Magnetic moments of TmCo3As3 (Pnma)

The starting structure is that of LaZn3As3 (Pnma), with La replaced by Tm, and Zn replaced by Co.

VASP relaxed the atoms and the lattice in PBE, with PBE PAW potentials (Co, As, Tm_3), a 520 eV cutoff, Gaussian smearing of 0.1 eV and 2×7×3 k-points along the computed cell's own vectors. The spins are collinear and spin–orbit coupling is left out, so no moment has an orbital part. An atom's moment is the part within a sphere round it, so the atoms' moments needn't add up to the cell's.

Computing times, on virtual CPUs of a shared Intel Xeon server
Method | k-points | Work | Runs | Total CPU time
PBE (VASP) | 2×7×3 | 1 cell of 28 atoms, relaxed | 5 | 5.9 h
A total includes any relaxation, mostly from another method's geometry, and further runs for band edges, spin states, other properties or references, whose cells and meshes can differ.

The 4f electrons of Tm are frozen in the core, as in Tm³⁺, so no computed moment includes theirs. By Hund's rules the free ion has 7 μB, from spin and orbit together, and a crystal's field can lower that. The PBE formation energy is against the pure elements, each relaxed by the same method, and has no fitted corrections. In a test on known compounds, such values lay typically 0.05 eV per atom from measured enthalpies, and over 0.18 in one case of ten. It doesn't show whether the crystal is stable against other compounds.

Net spin moment of the 28-atom cell, without the 4f electrons of Tm: PBE gives 0.00 μB
Formation energy: PBE gives −0.474 eV/atom
Volume: PBE gives 16.29 Å³ per atom

In PBE the state given has no atom with a moment of 0.1 μB or more, and no gap or one of under 0.1 eV. Its spins started with sizes of 2.5 μB on Co. The crystal was first relaxed from a start with parallel spins, and two other patterns of signs were then tried at that geometry. Both ended with much the same moments as the first. An order that wasn't tried may lie lower. The relaxation kept the symmetry of the atoms and their starting spins. Any distortions of under 0.02 Å were then averaged out.

The crystal is orthorhombic, Pnma (No. 62), with a = 11.523 Å, b = 3.900 Å, c = 10.151 Å. These and the sites are of the conventional cell, and the computed one has 28 atoms.

Element | Site | Position | Spin moment in PBE, without the 4f electrons of Tm (μB)
Co | 4c | 0.0143, 1/4, 0.7175 | 0.00
Co | 4c | 0.2086, 1/4, 0.1177 | 0.00
Co | 4c | 0.0758, 3/4, 0.0288 | 0.00
As | 4c | 0.1199, 1/4, 0.9118 | 0.00
As | 4c | 0.1785, 3/4, 0.2269 | 0.00
As | 4c | 0.4084, 1/4, 0.1376 | 0.00
Tm | 4c | 0.1589, 1/4, 0.4418 | 0.00